Relaxed structures: CoNi3Al4

The amount of Ag in CoNi3Al4 was varied, by putting it in place of one Ni atom (site 1 of 2) in cells of 32 and 16 atoms. In each cell the atoms and the lattice relaxed.

Ag substituting for Ni (site 1 of 2) in CoNi3Al4 (Pmmm), 8.33% Ag, spin-polarized, relaxed in r2SCAN (VASP):
{"group": "Fmm2", "cell": {"a": 8.117, "b": 11.569, "c": 16.265}, "sites": [["Ag", "4a", 0, 0, 0.3751], ["Al", "8c", 0, 0.125, 0.0004], ["Al", "8c", 0, 0.1251, 0.7497], ["Al", "8c", 0, 0.1288, 0.5048], ["Al", "8c", 0, 0.1291, 0.2452], ["Al", "16e", 0.2393, 0.1293, 0.8761], ["Al", "16e", 0.25, 0.1248, 0.124], ["Co", "8b", 0.25, 0.25, 0.0005], ["Co", "8d", 0.2488, 0, 0.0002], ["Ni", "4a", 0, 0, 0.1251], ["Ni", "4a", 0, 0, 0.6253], ["Ni", "4a", 0, 0, 0.8749], ["Ni", "8b", 0.25, 0.25, 0.2495], ["Ni", "8c", 0, 0.246, 0.3752], ["Ni", "8c", 0, 0.2499, 0.6249], ["Ni", "8d", 0.2485, 0, 0.7493]]}

Ag substituting for Ni (site 1 of 2) in CoNi3Al4 (Pmmm), 8.33% Ag, spin-polarized, relaxed in PBEsol (VASP):
{"group": "Fmm2", "cell": {"a": 8.137, "b": 11.444, "c": 16.309}, "sites": [["Ag", "4a", 0, 0, 0.3753], ["Al", "8c", 0, 0.1249, 0.0003], ["Al", "8c", 0, 0.125, 0.7498], ["Al", "8c", 0, 0.1285, 0.5047], ["Al", "8c", 0, 0.1288, 0.2451], ["Al", "16e", 0.2392, 0.129, 0.8761], ["Al", "16e", 0.25, 0.1248, 0.1239], ["Co", "8b", 0.25, 0.25, 0.0004], ["Co", "8d", 0.2493, 0, 0.0002], ["Ni", "4a", 0, 0, 0.1238], ["Ni", "4a", 0, 0, 0.6246], ["Ni", "4a", 0, 0, 0.876], ["Ni", "8b", 0.25, 0.25, 0.2496], ["Ni", "8c", 0, 0.2456, 0.3762], ["Ni", "8c", 0, 0.2498, 0.1241], ["Ni", "8d", 0.2488, 0, 0.7496]]}

Ag substituting for Ni (site 1 of 2) in CoNi3Al4 (Pmmm), 16.7% Ag, spin-polarized, relaxed in r2SCAN (VASP):
16
Lattice="-2.928 4.0843 0 -2.928 -4.0843 0 2.928 0 8.1605" pbc="T T T"
Co -2.928 -2.032 0.012
Co -2.928 2.032 0.012
Al -4.464 0 0.083
Al -1.392 0 0.083
Al -1.464 -2.042 2.025
Ni -2.928 0 1.979
Al -1.464 2.042 2.025
Ni 0 0 2.101
Al -4.316 0 3.998
Al -1.54 0 3.998
Ni 0 -2.028 4.062
Ni 0 2.028 4.062
Al -1.464 -2.042 6.138
Ni -2.928 0 6.122
Ag 0 0 6.126
Al -1.464 2.042 6.138

Ag substituting for Ni (site 1 of 2) in CoNi3Al4 (Pmmm), 16.7% Ag, spin-polarized, relaxed in PBEsol (VASP):
16
Lattice="-2.8962 4.0945 0 -2.8962 -4.0945 0 2.8962 0 8.1789" pbc="T T T"
Co -2.896 -2.038 0.011
Co -2.896 2.038 0.011
Al -4.413 0 0.079
Al -1.379 0 0.079
Al -1.448 -2.047 2.026
Ni -2.896 0 1.972
Al -1.448 2.047 2.026
Ni 0 0 2.095
Al -4.274 0 4.009
Al -1.518 0 4.009
Ni 0 -2.03 4.076
Ni 0 2.03 4.076
Ni -2.896 0 6.149
Ag 0 0 6.143
Al -1.448 -2.047 6.155
Al -1.448 2.047 6.155
